YB2C (Pmma)

This crystal was modelled from UB2C (Pmma) by replacing U by Y.

Method
Structure relaxed by PBEsol in our DFT code. Relaxed separately: the machine-learned potential PET-OMat-S and r2SCAN (VASP).

Computing times, on virtual CPUs of a shared Intel Xeon server
Method | k-points | One run
PBEsol (our DFT code) | 6×11×9 | 58 s on 1 CPU
r2SCAN (VASP) | 6×11×9 | not given
mBEEF (VASP) | 6×11×9 | not given
HSE06 (our DFT code) | 5×9×7 | 3.2 min on 8 CPUs
HISS (our DFT code) | 5×9×7 | 3.8 min on 8 CPUs
PET-OMat-S | n/a | under 1 s on 1 CPU
One run is the wall time to compute the 8-atom cell from scratch, at fixed geometry with those k-points, plus any analysis of its bands, orbitals and charges, which differs between methods.

The formation energy's elemental references include diamond-cubic C. The density of states is a broadened average over interpolated bands, and can be 20% or more from the value at the Fermi level itself.

Properties
Property | Method and value
Formation energy (eV/atom) | PBEsol gives −0.497, PET-OMat-S gives −0.503, r2SCAN gives −0.574
Volume per atom (Å³) | PBEsol gives 10.91, PET-OMat-S gives 11.17, r2SCAN gives 11.21
Bulk modulus (GPa) | PET-OMat-S gives 161
Density of states at E_F (states/eV per atom) | PBEsol gives 0.24, r2SCAN gives 0.24

It has no band gap in PBEsol, and the states at the Fermi level are mainly B p, C p and Y d. It has none in HSE06 or HISS either.

Stability
At 0 K, PET-OMat-S finds no imaginary vibration in a supercell of 64 atoms.

Structure
The crystal is orthorhombic (Pmma). Its primitive cell in POSCAR format:
YB2C
1.0
6.0666 0 0
0 3.4922 0
0 0 4.1188
B C Y
4 2 2
Direct
0.5983 0.5 0.169
0.9017 0.5 0.169
0.0983 0.5 0.831
0.4017 0.5 0.831
0.5 0.5 0.5
0 0.5 0.5
0.25 0 0.2964
0.75 0 0.7036